Relaxed structures: Rb2CO3

Films of Rb2CO3 with (10-11) faces were cut to different thicknesses. Each has the bulk's composition, and bare surfaces. Indices refer to the conventional cell of the ordered crystal (P63/mcm). The in-plane lattice was held at the bulk's, and all atoms relaxed.

Rb2CO3 (P63/mcm), relaxed in PBE (CP2K):
{"group": "P6_3/mcm", "cell": {"a": 5.847, "c": 7.417}, "sites": [["C", "2a", 0, 0, 0.25], ["O", "6g", 0, 0.2248, 0.25], ["Rb", "4d", "1/3", "2/3", 0]]}

The (10-11) surface of Rb2CO3 (P63/mcm), 4.1 Å film, relaxed in r2SCAN (VASP):
12
Lattice="5.7552 0 0 -2.8776 8.7574 0 0 0 16.8963" pbc="T T F"
Rb 1.161 6.026 7.065
Rb 2.961 1.08 7.246
O -1.786 6.816 7.281
O 2.488 8.484 7.641
O 1.466 3.335 7.919
C -2.176 7.847 7.962
C 2.176 3.742 8.934
O -1.466 8.254 8.977
O 3.267 3.105 9.255
O 1.786 4.774 9.615
Rb -0.083 1.752 9.65
Rb -1.161 5.563 9.831

The (10-11) surface of Rb2CO3 (P63/mcm), 4.1 Å film, relaxed in PBEsol (VASP):
12
Lattice="5.7235 0 0 -2.8618 8.7165 0 0 0 16.8963" pbc="T T F"
Rb 1.161 5.977 7.072
Rb 2.943 1.08 7.271
O -1.799 6.755 7.294
O 2.444 8.434 7.646
O 1.456 3.307 7.932
C -2.181 7.802 7.962
C 2.181 3.733 8.934
O -1.456 8.228 8.964
O 3.28 3.102 9.25
Rb -0.082 1.738 9.625
O 1.799 4.78 9.602
Rb -1.161 5.558 9.824

The (10-11) surface of Rb2CO3 (P63/mcm), 4.1 Å film, relaxed in PBE (CP2K):
12
Lattice="5.8469 0 0 -2.9235 8.9807 0 0 0 16.8963" pbc="T T F"
Rb 1.214 6.154 7.035
Rb 3.001 1.107 7.239
O -1.833 7.005 7.284
O 2.508 8.683 7.637
O 1.51 3.403 7.919
C -2.229 8.054 7.96
C 2.229 3.831 8.936
O -1.51 8.482 8.977
O 3.339 3.202 9.26
O 1.833 4.88 9.612
Rb -0.077 1.797 9.657
Rb -1.214 5.731 9.861

The (10-11) surface of Rb2CO3 (P63/mcm), 6.1 Å film, relaxed in r2SCAN (VASP):
18
Lattice="5.7552 0 0 -2.8776 8.7574 0 0 0 18.9349" pbc="T T F"
Rb 0.578 5.562 6.14
O 2.05 7.636 6.716
O -1.496 7.23 6.939
C 3.167 7.814 7.33
Rb 2.994 0.642 7.782
O 1.467 4.159 8.355
O -2.544 8.614 8.371
Rb -0.366 6.237 9.4
Rb -0.366 2.39 9.535
C 2.138 4.313 9.467
O 3.424 4.313 9.467
O 3.212 0.012 10.564
O 1.467 4.467 10.58
Rb 2.994 7.985 11.152
C 3.167 0.812 11.604
O 4.26 1.396 11.996
O 2.05 0.99 12.218
Rb 0.578 3.065 12.795

The (10-11) surface of Rb2CO3 (P63/mcm), 6.1 Å film, relaxed in PBEsol (VASP):
18
Lattice="5.7235 0 0 -2.8618 8.7165 0 0 0 18.9349" pbc="T T F"
Rb 0.636 5.608 6.136
O 2.109 7.677 6.628
O -1.433 7.189 6.982
C -2.529 7.814 7.312
Rb 3.022 0.573 7.801
O 1.354 4.216 8.345
O -2.516 8.609 8.359
Rb -0.453 2.427 9.482
C 2.028 4.293 9.467
O 3.315 4.293 9.467
Rb -0.453 6.159 9.453
O 1.354 4.37 10.59
O 0.346 8.694 10.575
Rb 3.022 8.014 11.134
C 3.194 0.773 11.623
O 4.29 1.397 11.953
O 2.109 0.91 12.307
Rb 0.636 2.978 12.799

The (10-11) surface of Rb2CO3 (P63/mcm), 6.1 Å film, relaxed in PBE (CP2K):
18
Lattice="5.8469 0 0 -2.9235 8.9807 0 0 0 18.9349" pbc="T T F"
Rb 0.717 5.821 6.056
O 2.201 7.964 6.535
O -1.469 7.426 6.95
C -2.57 8.079 7.254
Rb 3.091 0.58 7.752
O 1.351 4.361 8.336
O -2.568 8.882 8.309
Rb -0.508 2.522 9.459
C 2.032 4.423 9.467
O 3.327 4.423 9.467
Rb -0.508 6.324 9.476
O 1.351 4.485 10.599
O 0.356 8.945 10.626
Rb 3.091 8.266 11.183
C 3.277 0.767 11.681
O 4.378 1.421 11.985
O 2.201 0.883 12.4
Rb 0.717 3.025 12.879
